Computed properties of LaTiC (Pmmn)

This crystal was modelled from LaScC (Pmmn) by replacing Sc by Ti.

How was it computed?
Structure relaxed by r2SCAN in our DFT code. Relaxed separately: PBEsol (our DFT code).

Computing times, on virtual CPUs of a shared AMD EPYC server
Method | k-points | One run
r2SCAN (our DFT code) | 10×8×4 | 54 s on 1 CPU
PBEsol (our DFT code) | 10×8×4 | 42 s on 1 CPU
HSE06 (our DFT code) | 8×7×3 | 71 s on 2 CPUs
HSE12s (our DFT code) | 8×7×3 | 85 s on 2 CPUs
PBEsol+DMFT (w2dynamics) | 10×8×4 | not given
One run is the wall time to compute the 6-atom cell from scratch, at fixed geometry with those k-points, plus any analysis of its bands, orbitals and charges, which differs between methods. DMFT's k-points and times are for primitive cells, which can have fewer atoms, and one run covers its bands and all the iterations of its loop.

In a related crystal, the Drude plasma energy (mean over directions) still moved with a finer grid through the Fermi surface. The formation energy's elemental references include diamond-cubic C. The plasma energy is the unscreened one, from the bands' slopes on the Fermi surface, which was sampled on a fine grid of its own, and not on the k-mesh. It is not the plasmon's energy, which is shifted by transitions between bands. Among metals that have been measured, Drude fits to optical data mostly come within 10% of such values for simple and noble metals. They are up to about 40% lower for transition metals and their compounds, and lower still for strongly correlated ones. The mean over directions is a root mean square. The resistivity is only the part that phonons cause in a perfect, ordered crystal, by the Boltzmann equation with harmonic phonons and no thermal expansion. In tests, half of 74 compounds measured 1.1 to 2 times r2SCAN's value, or 1.2 to 2.1 times PBEsol's, in part from their defects. A quarter measured more, carbides often several times as much, and a few about a third less than was computed. With a mean free path under about 3 nm a real metal's resistivity begins to saturate. That is left out, and may be why PBEsol puts titanium's and vanadium's about 25% high. Vanadium's is 60% high in r2SCAN, which makes its coupling too strong. The mean over directions is the inverse of the mean conductivity, and is near a polycrystal's value.

Where are the atoms?
The crystal is orthorhombic (Pmmn). Its primitive cell in fractional coordinates:
a, b, c = 3.403, 4.251, 8.697 Å; α, β, γ = 90°, 90°, 90°
C 0 0.5 0.5915
C 0.5 0 0.4085
Ti 0 0 0.559
Ti 0.5 0.5 0.441
La 0 0 0.1899
La 0.5 0.5 0.8101

What is known of its stability?
At 0 K, r2SCAN finds no imaginary vibration in a supercell of 144 atoms.

What does the calculation predict?
Method | Formation energy (eV/atom) | Volume per atom (Å³) | Resistivity from phonons at 300 K (mean over directions), in μΩ cm | Drude plasma energy (mean over directions), in eV
r2SCAN | −0.534 | 20.97 | 89.9 | 2.96
PBEsol | −0.436 | 19.99 | 63.3 | 3.12

It has no band gap in r2SCAN, and the states at the Fermi level are mainly La d and Ti d. It has none in HSE06 or HSE12s either. SCAN in the program GPAW has no result, as it didn't converge within the allowed steps. Dynamical mean-field theory (PBEsol+DMFT in w2dynamics; U = 3.7 eV and J = 0.57 eV on Ti d; no 4f states) describes the paramagnet at 600 K. Such results depend on U and J. The paramagnet is a Fermi liquid. It has a mass enhancement of 1.1 and no large unscreened d moment.